Ta4NiAl (I422)

Ta4NiAl was built from Zr4NiAl (I422) by replacing Zr by Ta.

Our DFT code relaxed the cell in r2SCAN, with our DFT code's soft PAW datasets, plane waves to 500 eV, Gaussian smearing of 0.1 eV. A copy was also relaxed with the hybrid HSE06 (our DFT code).

Computing times, on virtual CPUs of a shared AMD EPYC server
Method | k-points | One run
r2SCAN (our DFT code) | 9×9×9 | 60 s on 1 CPU
r2SCAN (VASP) | 9×9×9 | not given
rMS-RPBEl (VASP) | 9×9×9 | not given
r2SCAN+rVV10 (our DFT code) | 9×9×9 | 33 s on 1 CPU
HSE06 (our DFT code) | 7×7×7 | 70 s on 4 CPUs
PBEsol+DMFT (w2dynamics) | 10×10×10 | not given
One run is the wall time to compute the 6-atom cell from scratch, at fixed geometry with those k-points, plus any analysis of its bands, orbitals and charges, which differs between methods. DMFT's k-points and times are for primitive cells, which can have fewer atoms, and one run covers its bands and all the iterations of its loop.

The properties listed below are for a state with no moment on Ni. The plasma energy is the unscreened one, from the bands' slopes on the Fermi surface, which was sampled on a fine grid of its own, and not on the k-mesh. It is not the plasmon's energy, which is shifted by transitions between bands. Among metals that have been measured, Drude fits to optical data mostly come within 10% of such values for simple and noble metals. They are up to about 40% lower for transition metals and their compounds, and lower still for strongly correlated ones. The mean over directions is a root mean square. Spin-orbit coupling can matter with Ta: in tests on metals with 5d elements, it lowered the plasma energy by 5% typically and 17% at most. The product ρλ of resistivity and mean free path follows from the Fermi surface alone, which was sampled on a fine grid of its own, and not on the k-mesh. It assumes one mean free path λ for all electrons, and gives neither ρ nor λ by itself. The smaller it is, the less resistivity a thin film's or wire's surfaces add. As a guide to real films it is rough: among metals that have been measured, fits to resistivity against thickness match it for some, and are larger for most, at times tenfold. The mean over directions is a harmonic one. Spin-orbit coupling can matter with Ta: in tests on W and Pt, it raised ρλ by 10 to 25%. HSE06 tends to make a metal's bands too wide and its moments too large, so a GGA is often nearer to measurement.

Tetragonal, I422 (No. 97), with a = 6.273 Å, c = 4.957 Å
Al 2b (0, 0, 1/2)
Ni 2a (0, 0, 0)
Ta 8j (0.157, 0.343, 1/4)

Method | Formation energy (eV/atom) | Volume per atom (Å³) | Drude plasma energy (mean over directions), in eV | Resistivity times mean free path, ρλ (mean over directions), in 10⁻¹⁶ Ω m²
r2SCAN | −0.199 | 16.25 | 3.19 | 12.3
HSE06 | −0.201 | 16.25 | n/a | n/a

It has no band gap in r2SCAN, and the states at the Fermi level are mainly Ta d. It has none in HSE06 either. Dynamical mean-field theory (PBEsol+DMFT in w2dynamics; U = 8.5 eV and J = 0.93 eV on Ni d) describes the paramagnet at 600 K. Such results depend on U and J. The paramagnet is a Fermi liquid. It has a mass enhancement of 1.0 and no large unscreened d moment.

At 0 K, PBEsol in our DFT code finds no imaginary vibration in a supercell of 48 atoms.